Relaxed structures: W2RhAl5

One point defect at a time was put into W2RhAl5: Al vacancy (next to 6 Al, 2 Rh and 4 W); Al vacancy (next to 8 Al and 4 W); Al-on-Rh antisite. The perfect cell has 32 atoms. Its lattice was held, and the atoms relaxed.

W2RhAl5 (P4/mmm), relaxed in r2SCAN (VASP):
{"group": "P4/mmm", "cell": {"a": 3.808, "c": 8.17}, "sites": [["Al", "1c", 0.5, 0.5, 0], ["Al", "4i", 0, 0.5, 0.2576], ["Rh", "1b", 0, 0, 0.5], ["W", "1a", 0, 0, 0], ["W", "1d", 0.5, 0.5, 0.5]]}

A neutral Al vacancy (next to 6 Al, 2 Rh and 4 W) in W2RhAl5 (P4/mmm), 32-atom cell, relaxed in r2SCAN (VASP):
{"group": "Imm2", "cell": {"a": 7.616, "b": 7.616, "c": 16.339}, "sites": [["Al", "2a", 0, 0, 0.1206], ["Al", "2a", 0, 0, 0.625], ["Al", "2a", 0, 0, 0.8795], ["Al", "2b", 0, 0.5, 0.1213], ["Al", "2b", 0, 0.5, 0.3802], ["Al", "2b", 0, 0.5, 0.6187], ["Al", "2b", 0, 0.5, 0.8784], ["Al", "4d", 0, 0.2416, 0.255], ["Al", "4d", 0, 0.2472, 0.7514], ["Al", "8e", 0.245, 0.24, 0.3785], ["Al", "8e", 0.2496, 0.2489, 0.1209], ["Rh", "4c", 0.2435, 0.5, 0.4984], ["Rh", "4c", 0.2464, 0, 0.4992], ["W", "4c", 0.2425, 0.5, 0.7474], ["W", "4c", 0.2464, 0.5, 0.2499], ["W", "4d", 0, 0.2346, 0.4988], ["W", "4d", 0, 0.249, 0.9996]]}

A neutral Al vacancy (next to 6 Al, 2 Rh and 4 W) in W2RhAl5 (P4/mmm), 32-atom cell, relaxed in PBEsol (GPAW):
{"group": "Imm2", "cell": {"a": 7.618, "b": 7.618, "c": 16.33}, "sites": [["Al", "2a", 0, 0, 0.1214], ["Al", "2a", 0, 0, 0.3811], ["Al", "2a", 0, 0, 0.6176], ["Al", "2a", 0, 0, 0.8784], ["Al", "2b", 0, 0.5, 0.1202], ["Al", "2b", 0, 0.5, 0.6248], ["Al", "2b", 0, 0.5, 0.8794], ["Al", "4d", 0, 0.2541, 0.7518], ["Al", "4d", 0, 0.2607, 0.2555], ["Al", "8e", 0.2428, 0.2633, 0.3788], ["Al", "8e", 0.2496, 0.2512, 0.1208], ["Rh", "4c", 0.2461, 0, 0.4973], ["Rh", "4c", 0.2468, 0.5, 0.4998], ["W", "4c", 0.2407, 0, 0.7467], ["W", "4c", 0.2443, 0, 0.25], ["W", "4d", 0, 0.2505, 0.9994], ["W", "4d", 0, 0.2649, 0.4994]]}

A neutral Al vacancy (next to 8 Al and 4 W) in W2RhAl5 (P4/mmm), 32-atom cell, relaxed in r2SCAN (VASP):
{"group": "I4/mmm", "cell": {"a": 7.616, "c": 16.339}, "sites": [["Al", "2b", 0, 0, 0.5], ["Al", "4c", 0, 0.5, 0], ["Al", "16n", 0, 0.2467, 0.1242], ["Al", "16n", 0, 0.2506, 0.3708], ["Rh", "8f", 0.25, 0.25, 0.25], ["W", "4d", 0, 0.5, 0.25], ["W", "4e", 0, 0, 0.2476], ["W", "8h", 0.2442, 0.2442, 0.5]]}

A neutral Al vacancy (next to 8 Al and 4 W) in W2RhAl5 (P4/mmm), 32-atom cell, relaxed in PBEsol (GPAW):
{"group": "I4/mmm", "cell": {"a": 7.618, "c": 16.33}, "sites": [["Al", "2a", 0, 0, 0], ["Al", "4c", 0, 0.5, 0], ["Al", "16n", 0, 0.2462, 0.3758], ["Al", "16n", 0, 0.2506, 0.1296], ["Rh", "8f", 0.25, 0.25, 0.25], ["W", "4d", 0, 0.5, 0.25], ["W", "4e", 0, 0, 0.2525], ["W", "8h", 0.2444, 0.2444, 0]]}

A neutral Al-on-Rh antisite in W2RhAl5 (P4/mmm), 32-atom cell, relaxed in r2SCAN (VASP):
{"group": "I4/mmm", "cell": {"a": 7.616, "c": 16.339}, "sites": [["Al", "2a", 0, 0, 0], ["Al", "8f", 0.25, 0.25, 0.25], ["Al", "16n", 0, 0.2483, 0.3829], ["Al", "16n", 0, 0.2533, 0.1246], ["Rh", "2b", 0, 0, 0.5], ["Rh", "4c", 0, 0.5, 0], ["W", "4d", 0, 0.5, 0.25], ["W", "4e", 0, 0, 0.2526], ["W", "8h", 0.2379, 0.2379, 0]]}

A neutral Al-on-Rh antisite in W2RhAl5 (P4/mmm), 32-atom cell, relaxed in PBEsol (GPAW):
{"group": "I4/mmm", "cell": {"a": 7.618, "c": 16.33}, "sites": [["Al", "2a", 0, 0, 0], ["Al", "8f", 0.25, 0.25, 0.25], ["Al", "16n", 0, 0.2487, 0.3836], ["Al", "16n", 0, 0.2532, 0.1248], ["Rh", "2b", 0, 0, 0.5], ["Rh", "4c", 0, 0.5, 0], ["W", "4d", 0, 0.5, 0.25], ["W", "4e", 0, 0, 0.2532], ["W", "8h", 0.2371, 0.2371, 0]]}
